Relaxed structures: In6P5Sb

In In6P5Sb, every In atom was replaced by Al or Ga. Each began in the structure of In6P5Sb, and the atoms and the lattice relaxed within its symmetry.

In6P5Sb (P3m1), relaxed in PBEsol (our DFT code):
{"group": "P3m1", "cell": {"a": 4.218, "c": 20.87}, "sites": [["In", "1b", "1/3", "2/3", 0.0082], ["In", "1b", "1/3", "2/3", 0.3307], ["In", "1b", "1/3", "2/3", 0.6535], ["In", "1c", "2/3", "1/3", 0.1696], ["In", "1c", "2/3", "1/3", 0.4919], ["In", "1c", "2/3", "1/3", 0.8476], ["P", "1b", "1/3", "2/3", 0.1305], ["P", "1b", "1/3", "2/3", 0.4535], ["P", "1c", "2/3", "1/3", 0.292], ["P", "1c", "2/3", "1/3", 0.615], ["P", "1c", "2/3", "1/3", 0.9688], ["Sb", "1b", "1/3", "2/3", 0.7887]]}

In6P5Sb (P3m1), relaxed in TPSS (VASP):
{"group": "P3m1", "cell": {"a": 4.27, "c": 21.1}, "sites": [["In", "1b", "1/3", "2/3", 0.0077], ["In", "1b", "1/3", "2/3", 0.3308], ["In", "1b", "1/3", "2/3", 0.6542], ["In", "1c", "2/3", "1/3", 0.1693], ["In", "1c", "2/3", "1/3", 0.4924], ["In", "1c", "2/3", "1/3", 0.8469], ["P", "1b", "1/3", "2/3", 0.1302], ["P", "1b", "1/3", "2/3", 0.4536], ["P", "1c", "2/3", "1/3", 0.2919], ["P", "1c", "2/3", "1/3", 0.6154], ["P", "1c", "2/3", "1/3", 0.9684], ["Sb", "1b", "1/3", "2/3", 0.7892]]}

In6P5Sb (P3m1), relaxed in MS-B86bl (VASP):
{"group": "P3m1", "cell": {"a": 4.261, "c": 21.097}, "sites": [["In", "1b", "1/3", "2/3", 0.0073], ["In", "1b", "1/3", "2/3", 0.3309], ["In", "1b", "1/3", "2/3", 0.6549], ["In", "1c", "2/3", "1/3", 0.169], ["In", "1c", "2/3", "1/3", 0.4931], ["In", "1c", "2/3", "1/3", 0.8465], ["P", "1b", "1/3", "2/3", 0.1297], ["P", "1b", "1/3", "2/3", 0.4536], ["P", "1c", "2/3", "1/3", 0.2915], ["P", "1c", "2/3", "1/3", 0.6159], ["P", "1c", "2/3", "1/3", 0.968], ["Sb", "1b", "1/3", "2/3", 0.7895]]}

In6P5Sb (P3m1), relaxed in optB88-vdW (CP2K):
{"group": "P3m1", "cell": {"a": 4.295, "c": 21.284}, "sites": [["In", "1b", "1/3", "2/3", 0.0085], ["In", "1b", "1/3", "2/3", 0.3308], ["In", "1b", "1/3", "2/3", 0.6533], ["In", "1c", "2/3", "1/3", 0.1698], ["In", "1c", "2/3", "1/3", 0.4917], ["In", "1c", "2/3", "1/3", 0.8477], ["P", "1b", "1/3", "2/3", 0.1306], ["P", "1b", "1/3", "2/3", 0.4533], ["P", "1c", "2/3", "1/3", 0.292], ["P", "1c", "2/3", "1/3", 0.6146], ["P", "1c", "2/3", "1/3", 0.9689], ["Sb", "1b", "1/3", "2/3", 0.7889]]}

Al6P5Sb (P3m1), relaxed in PBEsol (our DFT code):
{"group": "P3m1", "cell": {"a": 3.935, "c": 19.457}, "sites": [["Al", "1b", "1/3", "2/3", 0.0081], ["Al", "1b", "1/3", "2/3", 0.3309], ["Al", "1b", "1/3", "2/3", 0.653], ["Al", "1c", "2/3", "1/3", 0.1695], ["Al", "1c", "2/3", "1/3", 0.4922], ["Al", "1c", "2/3", "1/3", 0.8477], ["P", "1b", "1/3", "2/3", 0.1305], ["P", "1b", "1/3", "2/3", 0.4532], ["P", "1c", "2/3", "1/3", 0.2919], ["P", "1c", "2/3", "1/3", 0.6146], ["P", "1c", "2/3", "1/3", 0.9695], ["Sb", "1b", "1/3", "2/3", 0.7888]]}

Al6P5Sb (P3m1), relaxed in TPSS (VASP):
{"group": "P3m1", "cell": {"a": 3.953, "c": 19.553}, "sites": [["Al", "1b", "1/3", "2/3", 0.0083], ["Al", "1b", "1/3", "2/3", 0.3308], ["Al", "1b", "1/3", "2/3", 0.6527], ["Al", "1c", "2/3", "1/3", 0.1696], ["Al", "1c", "2/3", "1/3", 0.4921], ["Al", "1c", "2/3", "1/3", 0.8481], ["P", "1b", "1/3", "2/3", 0.1306], ["P", "1b", "1/3", "2/3", 0.453], ["P", "1c", "2/3", "1/3", 0.2918], ["P", "1c", "2/3", "1/3", 0.6144], ["P", "1c", "2/3", "1/3", 0.9697], ["Sb", "1b", "1/3", "2/3", 0.7889]]}

Al6P5Sb (P3m1), relaxed in MS-B86bl (VASP):
{"group": "P3m1", "cell": {"a": 3.962, "c": 19.61}, "sites": [["Al", "1b", "1/3", "2/3", 0.0082], ["Al", "1b", "1/3", "2/3", 0.3308], ["Al", "1b", "1/3", "2/3", 0.6529], ["Al", "1c", "2/3", "1/3", 0.1696], ["Al", "1c", "2/3", "1/3", 0.4922], ["Al", "1c", "2/3", "1/3", 0.848], ["P", "1b", "1/3", "2/3", 0.1305], ["P", "1b", "1/3", "2/3", 0.453], ["P", "1c", "2/3", "1/3", 0.2917], ["P", "1c", "2/3", "1/3", 0.6144], ["P", "1c", "2/3", "1/3", 0.9695], ["Sb", "1b", "1/3", "2/3", 0.7891]]}

Al6P5Sb (P3m1), relaxed in optB88-vdW (CP2K):
{"group": "P3m1", "cell": {"a": 3.961, "c": 19.623}, "sites": [["Al", "1b", "1/3", "2/3", 0.0082], ["Al", "1b", "1/3", "2/3", 0.3309], ["Al", "1b", "1/3", "2/3", 0.6532], ["Al", "1c", "2/3", "1/3", 0.1696], ["Al", "1c", "2/3", "1/3", 0.4923], ["Al", "1c", "2/3", "1/3", 0.8476], ["P", "1b", "1/3", "2/3", 0.1303], ["P", "1b", "1/3", "2/3", 0.453], ["P", "1c", "2/3", "1/3", 0.2916], ["P", "1c", "2/3", "1/3", 0.6144], ["P", "1c", "2/3", "1/3", 0.9692], ["Sb", "1b", "1/3", "2/3", 0.7895]]}

Ga6P5Sb (P3m1), relaxed in PBEsol (our DFT code):
{"group": "P3m1", "cell": {"a": 3.909, "c": 19.384}, "sites": [["Ga", "1b", "1/3", "2/3", 0.0084], ["Ga", "1b", "1/3", "2/3", 0.3308], ["Ga", "1b", "1/3", "2/3", 0.6529], ["Ga", "1c", "2/3", "1/3", 0.1696], ["Ga", "1c", "2/3", "1/3", 0.492], ["Ga", "1c", "2/3", "1/3", 0.8484], ["P", "1b", "1/3", "2/3", 0.1303], ["P", "1b", "1/3", "2/3", 0.4532], ["P", "1c", "2/3", "1/3", 0.2917], ["P", "1c", "2/3", "1/3", 0.6147], ["P", "1c", "2/3", "1/3", 0.9689], ["Sb", "1b", "1/3", "2/3", 0.7892]]}

Ga6P5Sb (P3m1), relaxed in TPSS (VASP):
{"group": "P3m1", "cell": {"a": 3.946, "c": 19.535}, "sites": [["Ga", "1b", "1/3", "2/3", 0.0084], ["Ga", "1b", "1/3", "2/3", 0.3306], ["Ga", "1b", "1/3", "2/3", 0.6533], ["Ga", "1c", "2/3", "1/3", 0.1696], ["Ga", "1c", "2/3", "1/3", 0.4919], ["Ga", "1c", "2/3", "1/3", 0.848], ["P", "1b", "1/3", "2/3", 0.1304], ["P", "1b", "1/3", "2/3", 0.453], ["P", "1c", "2/3", "1/3", 0.2917], ["P", "1c", "2/3", "1/3", 0.6147], ["P", "1c", "2/3", "1/3", 0.9688], ["Sb", "1b", "1/3", "2/3", 0.7898]]}

Ga6P5Sb (P3m1), relaxed in MS-B86bl (VASP):
{"group": "P3m1", "cell": {"a": 3.941, "c": 19.456}, "sites": [["Ga", "1b", "1/3", "2/3", 0.0068], ["Ga", "1b", "1/3", "2/3", 0.3305], ["Ga", "1b", "1/3", "2/3", 0.6543], ["Ga", "1c", "2/3", "1/3", 0.1686], ["Ga", "1c", "2/3", "1/3", 0.4925], ["Ga", "1c", "2/3", "1/3", 0.8482], ["P", "1b", "1/3", "2/3", 0.1295], ["P", "1b", "1/3", "2/3", 0.4535], ["P", "1c", "2/3", "1/3", 0.2914], ["P", "1c", "2/3", "1/3", 0.6157], ["P", "1c", "2/3", "1/3", 0.9685], ["Sb", "1b", "1/3", "2/3", 0.7906]]}

Ga6P5Sb (P3m1), relaxed in optB88-vdW (CP2K):
{"group": "P3m1", "cell": {"a": 3.978, "c": 19.752}, "sites": [["Ga", "1b", "1/3", "2/3", 0.0076], ["Ga", "1b", "1/3", "2/3", 0.3311], ["Ga", "1b", "1/3", "2/3", 0.6533], ["Ga", "1c", "2/3", "1/3", 0.1693], ["Ga", "1c", "2/3", "1/3", 0.4929], ["Ga", "1c", "2/3", "1/3", 0.8481], ["P", "1b", "1/3", "2/3", 0.1296], ["P", "1b", "1/3", "2/3", 0.4535], ["P", "1c", "2/3", "1/3", 0.2915], ["P", "1c", "2/3", "1/3", 0.615], ["P", "1c", "2/3", "1/3", 0.9683], ["Sb", "1b", "1/3", "2/3", 0.7897]]}

Ga6P5Sb (P3m1), held on the lattice of In6P5Sb, relaxed in r2SCAN (our DFT code):
{"group": "P3m1", "cell": {"a": 4.239, "c": 20.996}, "sites": [["Ga", "1b", "1/3", "2/3", 0.0089], ["Ga", "1b", "1/3", "2/3", 0.3303], ["Ga", "1b", "1/3", "2/3", 0.6525], ["Ga", "1c", "2/3", "1/3", 0.1697], ["Ga", "1c", "2/3", "1/3", 0.491], ["Ga", "1c", "2/3", "1/3", 0.8484], ["P", "1b", "1/3", "2/3", 0.1299], ["P", "1b", "1/3", "2/3", 0.452], ["P", "1c", "2/3", "1/3", 0.2909], ["P", "1c", "2/3", "1/3", 0.6136], ["P", "1c", "2/3", "1/3", 0.9687], ["Sb", "1b", "1/3", "2/3", 0.7941]]}

Ga6P5Sb (P3m1), held on the lattice of In6P5Sb, relaxed in PBEsol (our DFT code):
{"group": "P3m1", "cell": {"a": 4.218, "c": 20.87}, "sites": [["Ga", "1b", "1/3", "2/3", 0.0088], ["Ga", "1b", "1/3", "2/3", 0.3303], ["Ga", "1b", "1/3", "2/3", 0.6526], ["Ga", "1c", "2/3", "1/3", 0.1697], ["Ga", "1c", "2/3", "1/3", 0.491], ["Ga", "1c", "2/3", "1/3", 0.8484], ["P", "1b", "1/3", "2/3", 0.13], ["P", "1b", "1/3", "2/3", 0.4521], ["P", "1c", "2/3", "1/3", 0.291], ["P", "1c", "2/3", "1/3", 0.6137], ["P", "1c", "2/3", "1/3", 0.9688], ["Sb", "1b", "1/3", "2/3", 0.7937]]}

Ga6P5Sb (P3m1), held on the lattice of In6P5Sb, relaxed in TPSS (VASP):
{"group": "P3m1", "cell": {"a": 4.27, "c": 21.1}, "sites": [["Ga", "1b", "1/3", "2/3", 0.0088], ["Ga", "1b", "1/3", "2/3", 0.3301], ["Ga", "1b", "1/3", "2/3", 0.6527], ["Ga", "1c", "2/3", "1/3", 0.1697], ["Ga", "1c", "2/3", "1/3", 0.4909], ["Ga", "1c", "2/3", "1/3", 0.8484], ["P", "1b", "1/3", "2/3", 0.1299], ["P", "1b", "1/3", "2/3", 0.452], ["P", "1c", "2/3", "1/3", 0.2908], ["P", "1c", "2/3", "1/3", 0.6137], ["P", "1c", "2/3", "1/3", 0.9687], ["Sb", "1b", "1/3", "2/3", 0.7943]]}

Ga6P5Sb (P3m1), held on the lattice of In6P5Sb, relaxed in optB88-vdW (CP2K):
{"group": "P3m1", "cell": {"a": 4.295, "c": 21.284}, "sites": [["Ga", "1b", "1/3", "2/3", 0.0093], ["Ga", "1b", "1/3", "2/3", 0.3298], ["Ga", "1b", "1/3", "2/3", 0.6525], ["Ga", "1c", "2/3", "1/3", 0.1692], ["Ga", "1c", "2/3", "1/3", 0.4903], ["Ga", "1c", "2/3", "1/3", 0.8496], ["P", "1b", "1/3", "2/3", 0.1299], ["P", "1b", "1/3", "2/3", 0.4515], ["P", "1c", "2/3", "1/3", 0.2904], ["P", "1c", "2/3", "1/3", 0.6134], ["P", "1c", "2/3", "1/3", 0.9694], ["Sb", "1b", "1/3", "2/3", 0.7946]]}
